Relaxed structures: CaPdNiP2

In CaPdNiP2, a fraction x of the Ni atoms was replaced by Co. Every composition used one cell of 10 atoms with 2 of these sites, and the atoms and the lattice relaxed.

CaPdNiP2 (F222), relaxed in r2SCAN (our DFT code):
{"group": "F222", "cell": {"a": 5.693, "b": 5.695, "c": 9.524}, "sites": [["Ca", "4a", 0, 0, 0], ["Ni", "4d", 0.25, 0.25, 0.75], ["P", "8g", 0, 0, 0.383], ["Pd", "4c", 0.25, 0.25, 0.25]]}

CaPdNiP2 (F222), relaxed in PBEsol (our DFT code):
{"group": "F222", "cell": {"a": 5.651, "b": 5.653, "c": 9.46}, "sites": [["Ca", "4a", 0, 0, 0], ["Ni", "4d", 0.25, 0.25, 0.75], ["P", "8g", 0, 0, 0.3823], ["Pd", "4c", 0.25, 0.25, 0.25]]}

CaPdNiP2 (F222), relaxed in BEEF-vdW (VASP):
{"group": "F222", "cell": {"a": 5.759, "b": 5.761, "c": 9.593}, "sites": [["Ca", "4a", 0, 0, 0], ["Ni", "4d", 0.25, 0.25, 0.75], ["P", "8g", 0, 0, 0.3842], ["Pd", "4c", 0.25, 0.25, 0.25]]}

CaPdNiP2 (F222), relaxed in r2SCAN+rVV10 (our DFT code):
{"group": "F222", "cell": {"a": 5.671, "b": 5.672, "c": 9.505}, "sites": [["Ca", "4a", 0, 0, 0], ["Ni", "4c", 0.25, 0.25, 0.25], ["P", "8g", 0, 0, 0.3831], ["Pd", "4d", 0.25, 0.25, 0.75]]}

CaPdNiP2 (F222), relaxed in HISS (our DFT code):
{"group": "F222", "cell": {"a": 5.691, "b": 5.696, "c": 9.391}, "sites": [["Ca", "4a", 0, 0, 0], ["Ni", "4d", 0.25, 0.25, 0.75], ["P", "8g", 0, 0, 0.3839], ["Pd", "4c", 0.25, 0.25, 0.25]]}

CaPdNiP2 (F222), relaxed in HSE06 (our DFT code):
{"group": "F222", "cell": {"a": 5.704, "b": 5.71, "c": 9.438}, "sites": [["Ca", "4a", 0, 0, 0], ["Ni", "4d", 0.25, 0.25, 0.75], ["P", "8g", 0, 0, 0.3831], ["Pd", "4c", 0.25, 0.25, 0.25]]}

CaPdNiP2 (F222), relaxed in optB88-vdW (SIESTA):
{"group": "F222", "cell": {"a": 5.767, "b": 5.778, "c": 9.606}, "sites": [["Ca", "4a", 0, 0, 0], ["Ni", "4d", 0.25, 0.25, 0.75], ["P", "8g", 0, 0, 0.3827], ["Pd", "4c", 0.25, 0.25, 0.25]]}

Ca2Pd2CoNiP4 (C222), spin-polarized, relaxed in PBEsol (our DFT code):
{"group": "C222", "cell": {"a": 5.626, "b": 9.498, "c": 5.619}, "sites": [["Ca", "4k", 0.25, 0.25, 0.7482], ["Co", "2a", 0, 0, 0], ["Ni", "2c", 0, 0.5, 0.5], ["P", "8l", 0.2471, 0.1324, 0.2465], ["Pd", "2b", 0, 0.5, 0], ["Pd", "2d", 0, 0, 0.5]]}

Ca2Pd2CoNiP4 (C222), spin-polarized, relaxed in BEEF-vdW (VASP):
{"group": "C222", "cell": {"a": 5.73, "b": 9.629, "c": 5.735}, "sites": [["Ca", "4k", 0.25, 0.25, 0.7486], ["Co", "2a", 0, 0, 0], ["Ni", "2c", 0, 0.5, 0.5], ["P", "8l", 0.2472, 0.134, 0.2464], ["Pd", "2b", 0, 0.5, 0], ["Pd", "2d", 0, 0, 0.5]]}

Ca2Pd2CoNiP4 (C222), spin-polarized, relaxed in r2SCAN+rVV10 (our DFT code):
{"group": "C222", "cell": {"a": 5.65, "b": 9.563, "c": 5.658}, "sites": [["Ca", "4k", 0.25, 0.25, 0.7496], ["Co", "2a", 0, 0, 0], ["Ni", "2c", 0, 0.5, 0.5], ["P", "8l", 0.2485, 0.1331, 0.2481], ["Pd", "2b", 0, 0.5, 0], ["Pd", "2d", 0, 0, 0.5]]}

Ca2Pd2CoNiP4 (C222), spin-polarized, relaxed in HISS (our DFT code):
{"group": "C222", "cell": {"a": 5.745, "b": 9.541, "c": 5.699}, "sites": [["Ca", "4k", 0.25, 0.25, 0.7531], ["Co", "2a", 0, 0, 0], ["Ni", "2c", 0, 0.5, 0.5], ["P", "8l", 0.2433, 0.3642, 0.2591], ["Pd", "2b", 0, 0.5, 0], ["Pd", "2d", 0, 0, 0.5]]}

Ca2Pd2CoNiP4 (C222), spin-polarized, relaxed in HSE06 (our DFT code):
{"group": "C222", "cell": {"a": 5.725, "b": 9.563, "c": 5.727}, "sites": [["Ca", "4k", 0.25, 0.25, 0.7478], ["Co", "2a", 0, 0, 0], ["Ni", "2c", 0, 0.5, 0.5], ["P", "8l", 0.2488, 0.3662, 0.2511], ["Pd", "2b", 0, 0.5, 0], ["Pd", "2d", 0, 0, 0.5]]}

Ca2Pd2CoNiP4 (C222), spin-polarized, relaxed in optB88-vdW (SIESTA):
{"group": "C222", "cell": {"a": 5.748, "b": 9.639, "c": 5.748}, "sites": [["Ca", "4k", 0.25, 0.25, 0.7481], ["Co", "2a", 0, 0, 0], ["Ni", "2c", 0, 0.5, 0.5], ["P", "8l", 0.2469, 0.1324, 0.2463], ["Pd", "2b", 0, 0.5, 0], ["Pd", "2d", 0, 0, 0.5]]}

CaPdCoP2 (F222), spin-polarized, relaxed in r2SCAN (our DFT code):
{"group": "F222", "cell": {"a": 5.655, "b": 5.656, "c": 9.68}, "sites": [["Ca", "4a", 0, 0, 0], ["Co", "4c", 0.25, 0.25, 0.25], ["P", "8g", 0, 0, 0.3829], ["Pd", "4d", 0.25, 0.25, 0.75]]}

CaPdCoP2 (F222), spin-polarized, relaxed in PBEsol (our DFT code):
{"group": "F222", "cell": {"a": 5.591, "b": 5.592, "c": 9.546}, "sites": [["Ca", "4a", 0, 0, 0], ["Co", "4c", 0.25, 0.25, 0.25], ["P", "8g", 0, 0, 0.3822], ["Pd", "4d", 0.25, 0.25, 0.75]]}

CaPdCoP2 (F222), spin-polarized, relaxed in BEEF-vdW (VASP):
{"group": "F222", "cell": {"a": 5.69, "b": 5.694, "c": 9.713}, "sites": [["Ca", "4a", 0, 0, 0], ["Co", "4d", 0.25, 0.25, 0.75], ["P", "8g", 0, 0, 0.3842], ["Pd", "4c", 0.25, 0.25, 0.25]]}

CaPdCoP2 (F222), spin-polarized, relaxed in r2SCAN+rVV10 (our DFT code):
{"group": "F222", "cell": {"a": 5.634, "b": 5.635, "c": 9.652}, "sites": [["Ca", "4a", 0, 0, 0], ["Co", "4d", 0.25, 0.25, 0.75], ["P", "8g", 0, 0, 0.383], ["Pd", "4c", 0.25, 0.25, 0.25]]}

CaPdCoP2 (F222), spin-polarized, relaxed in HSE06 (our DFT code):
{"group": "F222", "cell": {"a": 5.707, "b": 5.712, "c": 9.686}, "sites": [["Ca", "4a", 0, 0, 0], ["Co", "4c", 0.25, 0.25, 0.25], ["P", "8g", 0, 0, 0.3848], ["Pd", "4d", 0.25, 0.25, 0.75]]}
